Relaxed structures: ZnS

The amount of Au in ZnS was varied, by putting it in place of one Zn atom (site 4 of 5) in cells of 30 and 10 atoms. In each cell the atoms and the lattice relaxed.

Au substituting for Zn (site 4 of 5) in ZnS (R3m), 6.67% Au, relaxed in PBEsol (VASP):
30
Lattice="-5.689 -3.2846 0.001 5.6877 -3.2823 -0.0005 1.8943 1.0937 15.5673" pbc="T T T"
Zn -1.886 -3.277 0.017
Zn 1.894 -3.298 0.021
Zn 5.674 -3.275 0.02
S -3.793 -2.205 0.796
S 0.009 -2.184 0.795
S 3.778 -2.181 0.795
Zn -3.794 -2.199 3.122
Zn -0.004 -2.191 3.122
Zn 3.783 -2.185 3.121
S -1.898 -3.284 3.906
S 1.892 -3.288 3.889
S 5.681 -3.283 3.888
Zn -1.898 -3.284 6.235
Zn 1.894 -3.284 6.209
Zn -0.002 0 6.209
S 0.007 -4.383 6.984
S 3.791 -4.368 6.984
S 1.887 -1.099 6.983
Zn 0.003 -4.376 9.318
Zn 3.795 -4.374 9.317
Zn 1.898 -1.093 9.316
S -1.894 -3.282 10.023
S 1.898 -3.282 10.117
S 0.002 0.002 10.117
Zn 1.896 -3.283 12.435
Zn 0 0.001 12.435
Au -1.899 -3.285 12.482
S 1.818 -5.428 13.279
S 3.791 -2.277 13.278
S 0.075 -2.145 13.275

Au substituting for Zn (site 4 of 5) in ZnS (R3m), 20% Au, spin-polarized, relaxed in PBEsol (VASP):
10
Lattice="3.8079 0 0 -1.904 -3.2978 0 0 2.1985 -15.698" pbc="T T T"
Zn 1.904 -1.099 -15.616
S 0 0 -14.871
Zn 0 0 -12.531
S 1.904 -1.099 -11.781
Zn 1.904 -1.099 -9.444
S 1.904 1.099 -8.702
Zn 0 -2.199 -6.354
S 1.904 -1.099 -5.598
Au 1.904 -1.099 -3.13
S 0 0 -2.238
